Computed properties of Fe10CoPd (P-1)

This crystal was built from Fe5Co (C2/m) by replacing 50% of the Co by Ni in an ordered pattern, then replacing Ni by Pd.

We optimised the atoms and lattice with plane-wave r2SCAN, keeping the symmetry. For comparison we relaxed it with the hybrid HSE06 and PBEsol.

Computing times, on virtual CPUs of a shared AMD EPYC server
Method | k-points | One run
r2SCAN | 8×6×6 | 5.1 min on 4 CPUs
PBEsol | 8×6×6 | 3.1 min on 2 CPUs
r2SCAN (second run) | 8×6×6 | 2.1 min on 4 CPUs
HISS | 8×6×6 | 5.1 min on 16 CPUs
HSE06 | 8×6×6 | 3.6 min on 16 CPUs
One run is the wall time to compute the 12-atom cell from scratch, at fixed geometry with those k-points, plus any analysis of its bands, orbitals and charges, which differs between methods.

r2SCAN tends to overstate a metal's moments. HSE06 tends to make a metal's bands too wide and its moments too large, so a GGA is often nearer to measurement. The density of states is a broadened average over interpolated bands, and can be 20% or more from the value at the Fermi level itself. The spins were started parallel, and another order may lie lower.

Property | r2SCAN | HSE06 | PBEsol
Formation energy (eV/atom) | −0.065 | −0.144 | 0.040
Spin moment per atom (μB) | 2.47 | 2.62 | 2.29
Volume per atom (Å³) | 12.02 | 12.52 | 11.51
Density of states within 0.4 eV of E_F (states/eV per atom) | 0.48 | 0.39 | 0.84

It has no band gap in r2SCAN, and the states at the Fermi level are mainly Fe d. It has none in HISS or HSE06 either.

At 0 K, the machine-learned potential PET-OMat-S finds no imaginary vibration in a supercell of 24 atoms.

data_Fe10CoPd
_symmetry_space_group_name_H-M 'P-1'
_symmetry_Int_Tables_number 2
_cell_length_a 4.795
_cell_length_b 5.775
_cell_length_c 6.28
_cell_angle_alpha 103.28
_cell_angle_beta 110.37
_cell_angle_gamma 107.52
loop_
_atom_site_label
_atom_site_fract_x
_atom_site_fract_y
_atom_site_fract_z
Fe1 0.0029 0.7516 0.003
Fe2 0.9927 0.0892 0.3304
Fe3 0.0051 0.4268 0.6704
Fe4 0.4996 0.658 0.1652
Fe5 0.4934 0.1713 0.1596
Pd1 0.5 0 0.5
Co1 0.5 0.5 0.5